MnNi7O8 (Fm-3m)

The starting structure is Materials Project mp-1221343.

VASP relaxed the atoms and the lattice in PBE+U, with PBE PAW potentials (O, Mn_pv, Ni_pv), a 520 eV cutoff, Gaussian smearing of 0.05 eV, U = 3.9 eV on Mn d, U = 6.2 eV on Ni d and 5×5×5 k-points along the computed cell's own vectors. r2SCAN was run once at that geometry, with no U, from the same starting spins. The spins are collinear and spin–orbit coupling is left out, so no moment has an orbital part. An atom's moment is the part within a sphere round it, so the atoms' moments needn't add up to the cell's. In a test, such moments on V to Ni lay typically 0.2 to 0.4 μB from measured ordered moments. In a test, a search of spin orders like the one below ended with antiparallel spins for three in four known antiferromagnets, and with parallel ones for seven in eight ferromagnets.

Computing times, on virtual CPUs of a shared server
Method | k-points | Work | Runs | Total CPU time
PBE+U (VASP) | 5×5×5 | 1 cell of 16 atoms, relaxed | 6 | 46 min
r2SCAN (VASP) | 5×5×5 | 1 cell of 16 atoms, fixed geometry | 1 | 25 min
A total includes any relaxation, mostly from another method's geometry, and further runs for band edges, spin states, other properties or references, whose cells and meshes can differ.

The PBE+U formation energy is against the pure elements, each relaxed by the same method but with no U on Mn or Ni. It includes the fitted corrections of Wang et al. (2021) that the Materials Project uses: −0.687 eV for each O, −1.668 eV for each Mn and −2.541 eV for each Ni. In a test on known compounds, such values lay typically 0.05 eV per atom from measured enthalpies, and over 0.18 in one case of ten. It doesn't show whether the crystal is stable against other compounds.

The crystal is cubic (Fm-3m). Its 16-atom cell in POSCAR format:
MnNi7O8
1.0
0 4.2477 4.2477
4.2477 0 4.2477
4.2477 4.2477 0
O Mn Ni
8 1 7
Direct
0.75 0.75 0.75
0.25 0.25 0.25
0.7454 0.7454 0.2546
0.2546 0.7454 0.2546
0.7454 0.2546 0.2546
0.2546 0.2546 0.7454
0.7454 0.2546 0.7454
0.2546 0.7454 0.7454
0 0 0
0 0 0.5
0.5 0 0.5
0 0.5 0.5
0.5 0.5 0
0 0.5 0
0.5 0 0
0.5 0.5 0.5

Spin moments in μB, in the same order of atoms:
PBE+U: 0.00 0.00 0.00 0.00 0.00 0.00 0.00 0.00 4.55 1.75 1.75 1.75 −1.74 −1.74 −1.74 −1.73
r2SCAN: 0.00 0.00 −0.01 −0.01 −0.01 −0.01 −0.01 −0.01 4.41 1.60 1.60 1.60 −1.59 −1.59 −1.59 −1.58

Property | Method and value
Net spin moment of the 16-atom cell | PBE+U gives 3.00 μB, r2SCAN gives 3.00 μB
Formation energy | PBE+U gives −1.325 eV/atom
Volume | PBE+U gives 9.58 Å³ per atom

In PBE+U the state given has antiparallel spins that don't cancel, and a gap at the computed k-points. Its spins started with sizes of 5 μB on Mn and 3 μB on Ni. The crystal was first relaxed from a start with parallel spins, and two other patterns of signs were then tried at that geometry. The lower lay 69 meV per atom of Mn or Ni below the first state, so it was relaxed in its turn and is the one given. The first had parallel spins, with a net moment of 19.00 μB for this cell. An order that wasn't tried may lie lower. The relaxation kept the symmetry of the atoms and their starting spins. Any distortions of under 0.02 Å were then averaged out.